Relaxed structures: In4N2PAs

In In4N2PAs, every In atom was replaced by Al or Ga. Each began in the structure of In4N2PAs, and the atoms and the lattice relaxed within its symmetry.

In4N2PAs (Pm), relaxed in SG4 (VASP):
{"group": "Pm", "cell": {"a": 6.47, "b": 3.817, "c": 6.669, "beta": 90.14}, "sites": [["As", "1a", 0.6378, 0, 0.8381], ["In", "1a", 0.0447, 0, 0.8326], ["In", "1a", 0.455, 0, 0.1742], ["In", "1b", 0.0294, 0.5, 0.3325], ["In", "1b", 0.4566, 0.5, 0.6587], ["N", "1a", 0.1209, 0, 0.1682], ["N", "1b", 0.1229, 0.5, 0.6629], ["P", "1b", 0.6327, 0.5, 0.3328]]}

Al4N2PAs (Pm), relaxed in r2SCAN (our DFT code):
{"group": "Pm", "cell": {"a": 5.823, "b": 3.496, "c": 6.071, "beta": 90.01}, "sites": [["Al", "1a", 0.0495, 0, 0.8326], ["Al", "1a", 0.4498, 0, 0.1734], ["Al", "1b", 0.0368, 0.5, 0.3336], ["Al", "1b", 0.4502, 0.5, 0.6596], ["As", "1a", 0.6339, 0, 0.8353], ["N", "1a", 0.1245, 0, 0.1692], ["N", "1b", 0.1258, 0.5, 0.6639], ["P", "1b", 0.6294, 0.5, 0.3324]]}

Al4N2PAs (Pm), relaxed in HSE06 (our DFT code):
{"group": "Pm", "cell": {"a": 5.818, "b": 3.495, "c": 6.058, "beta": 90.01}, "sites": [["Al", "1a", 0.0502, 0, 0.8328], ["Al", "1a", 0.4495, 0, 0.1735], ["Al", "1b", 0.037, 0.5, 0.3338], ["Al", "1b", 0.45, 0.5, 0.6596], ["As", "1a", 0.634, 0, 0.835], ["N", "1a", 0.1243, 0, 0.1694], ["N", "1b", 0.1257, 0.5, 0.664], ["P", "1b", 0.6294, 0.5, 0.332]]}

Ga4N2PAs (Pm), relaxed in SG4 (VASP):
{"group": "Pm", "cell": {"a": 5.924, "b": 3.511, "c": 6.138, "beta": 90.05}, "sites": [["As", "1a", 0.6352, 0, 0.8373], ["Ga", "1a", 0.0462, 0, 0.8324], ["Ga", "1a", 0.4534, 0, 0.1747], ["Ga", "1b", 0.0312, 0.5, 0.3328], ["Ga", "1b", 0.4541, 0.5, 0.6576], ["N", "1a", 0.1242, 0, 0.169], ["N", "1b", 0.1259, 0.5, 0.6631], ["P", "1b", 0.6297, 0.5, 0.333]]}

Ga4N2PAs (Pm), relaxed in HSE06 (our DFT code):
{"group": "Pm", "cell": {"a": 5.922, "b": 3.538, "c": 6.169, "beta": 90.01}, "sites": [["As", "1a", 0.6329, 0, 0.1639], ["Ga", "1a", 0.043, 0, 0.1675], ["Ga", "1a", 0.4562, 0, 0.8265], ["Ga", "1b", 0.0305, 0.5, 0.6669], ["Ga", "1b", 0.4564, 0.5, 0.3413], ["N", "1a", 0.1257, 0, 0.831], ["N", "1b", 0.1272, 0.5, 0.3361], ["P", "1b", 0.6281, 0.5, 0.6669]]}
